Relaxed structures: BaAu3Si

The crystal structure of BaAu3Si was changed from I4mm to R3m or Pm-3m. The composition was held, and the atoms and the lattice relaxed within each structure's symmetry.

BaAu3Si (I4mm), relaxed in AM05 (Quantum ESPRESSO):
{"group": "I4mm", "cell": {"a": 4.665, "c": 10.095}, "sites": [["Au", "2a", 0, 0, 0.5908], ["Au", "4b", 0, 0.5, 0.2592], ["Ba", "2a", 0, 0, 0.9994], ["Si", "2a", 0, 0, 0.3485]]}

BaAu3Si (I4mm), relaxed in OFR2 (VASP):
{"group": "I4mm", "cell": {"a": 4.678, "c": 10.066}, "sites": [["Au", "2a", 0, 0, 0.5906], ["Au", "4b", 0, 0.5, 0.2599], ["Ba", "2a", 0, 0, 0.999], ["Si", "2a", 0, 0, 0.3477]]}

BaAu3Si (R3m), relaxed in AM05 (Quantum ESPRESSO):
{"group": "R3m", "cell": {"a": 6.779, "c": 8.561}, "sites": [["Au", "9b", 0.053, 0.5265, 0.0253], ["Ba", "3a", 0, 0, 0.9996], ["Si", "3a", 0, 0, 0.5932]]}

BaAu3Si (R3m), relaxed in OFR2 (VASP):
{"group": "R3m", "cell": {"a": 6.762, "c": 8.62}, "sites": [["Au", "9b", 0.0531, 0.5266, 0.0251], ["Ba", "3a", 0, 0, 0.9992], ["Si", "3a", 0, 0, 0.5943]]}

BaAu3Si (Pm-3m), unstable to distortion according to a learned potential, relaxed in PBEsol (our DFT code):
{"group": "Pm-3m", "cell": {"a": 4.902}, "sites": [["Au", "3c", 0, 0.5, 0.5], ["Ba", "1a", 0, 0, 0], ["Si", "1b", 0.5, 0.5, 0.5]]}

BaAu3Si (Pm-3m), unstable to distortion according to a learned potential, relaxed in AM05 (Quantum ESPRESSO):
{"group": "Pm-3m", "cell": {"a": 4.914}, "sites": [["Au", "3c", 0, 0.5, 0.5], ["Ba", "1a", 0, 0, 0], ["Si", "1b", 0.5, 0.5, 0.5]]}

BaAu3Si (Pm-3m), unstable to distortion according to a learned potential, relaxed in OFR2 (VASP):
{"group": "Pm-3m", "cell": {"a": 4.917}, "sites": [["Au", "3c", 0, 0.5, 0.5], ["Ba", "1a", 0, 0, 0], ["Si", "1b", 0.5, 0.5, 0.5]]}
